Relaxed structures: Pt5Ni

In Pt5Ni, a fraction x of the Ni atoms was replaced by Cu. Every composition used one cell of 12 atoms with 2 of these sites, and the atoms and the lattice relaxed.

Pt5Ni (Amm2), spin-polarized, relaxed in PBEsol (our DFT code):
{"group": "Amm2", "cell": {"a": 4.556, "b": 8.126, "c": 4.691}, "sites": [["Ni", "2a", 0, 0, 0.9998], ["Pt", "2b", 0.5, 0, 0.3304], ["Pt", "4d", 0, 0.1666, 0.4998], ["Pt", "4e", 0.5, 0.165, 0.8351]]}

Pt5Ni (Amm2), spin-polarized, relaxed in optPBE-vdW (VASP):
{"group": "Amm2", "cell": {"a": 4.652, "b": 8.27, "c": 4.775}, "sites": [["Ni", "2a", 0, 0, 0.9998], ["Pt", "2b", 0.5, 0, 0.3303], ["Pt", "4d", 0, 0.1666, 0.4999], ["Pt", "4e", 0.5, 0.165, 0.835]]}

Pt10CuNi (Imm2), spin-polarized, relaxed in optPBE-vdW (VASP) (doubtful):
{"group": "Imm2", "cell": {"a": 8.295, "b": 9.297, "c": 4.777}, "sites": [["Cu", "2a", 0, 0, 0.0015], ["Ni", "2b", 0, 0.5, 0.0009], ["Pt", "4c", 0.1661, 0.5, 0.5017], ["Pt", "4c", 0.1676, 0, 0.5011], ["Pt", "4d", 0, 0.2498, 0.667], ["Pt", "8e", 0.1655, 0.2507, 0.1645]]}

Pt10CuNi (Imm2), spin-polarized, relaxed in r2SCAN (our DFT code) (doubtful):
{"group": "Imm2", "cell": {"a": 8.186, "b": 9.22, "c": 4.719}, "sites": [["Cu", "2a", 0, 0, 0.0004], ["Ni", "2b", 0, 0.5, 0.9987], ["Pt", "4c", 0.1643, 0.5, 0.5006], ["Pt", "4c", 0.1675, 0, 0.4999], ["Pt", "4d", 0, 0.2493, 0.6672], ["Pt", "8e", 0.1664, 0.2501, 0.1664]]}

Pt10CuNi (Imm2), spin-polarized, relaxed in HSE06 (our DFT code) (doubtful):
{"group": "Imm2", "cell": {"a": 8.228, "b": 9.15, "c": 4.741}, "sites": [["Cu", "2a", 0, 0, 0.9966], ["Ni", "2b", 0, 0.5, 0.9939], ["Pt", "4c", 0.1637, 0.5, 0.5007], ["Pt", "4c", 0.1652, 0, 0.4958], ["Pt", "4d", 0, 0.2496, 0.6682], ["Pt", "8e", 0.1679, 0.2504, 0.17]]}

Pt5Cu (Amm2), relaxed in PBEsol (our DFT code):
{"group": "Amm2", "cell": {"a": 4.551, "b": 8.166, "c": 4.711}, "sites": [["Cu", "2a", 0, 0, 0.9997], ["Pt", "2b", 0.5, 0, 0.3334], ["Pt", "4d", 0, 0.1667, 0.4998], ["Pt", "4e", 0.5, 0.1665, 0.8336]]}

Pt5Cu (Amm2), relaxed in r2SCAN (our DFT code):
{"group": "Amm2", "cell": {"a": 4.589, "b": 8.204, "c": 4.732}, "sites": [["Cu", "2a", 0, 0, 0.9996], ["Pt", "2b", 0.5, 0, 0.3336], ["Pt", "4d", 0, 0.1667, 0.4996], ["Pt", "4e", 0.5, 0.1665, 0.8337]]}

Pt5Cu (Amm2), relaxed in HSE06 (our DFT code):
{"group": "Amm2", "cell": {"a": 4.607, "b": 8.175, "c": 4.709}, "sites": [["Cu", "2a", 0, 0, 0.999], ["Pt", "2b", 0.5, 0, 0.3351], ["Pt", "4d", 0, 0.1668, 0.499], ["Pt", "4e", 0.5, 0.167, 0.8339]]}
